Relaxed structures: Ge3N4

In Ge3N4, a fraction x of the Ge atoms was replaced by Si. Every composition used one cell of 14 atoms with 6 of these sites, and the atoms and the lattice relaxed.

SiGe2N4 (Fd-3m), relaxed in PBE:
{"group": "Fd-3m", "origin": 2, "cell": {"a": 8.139}, "sites": [["Ge", "16d", 0, 0, 0.5], ["N", "32e", 0.0035, 0.0035, 0.7465], ["Si", "8a", 0.125, 0.125, 0.125]]}
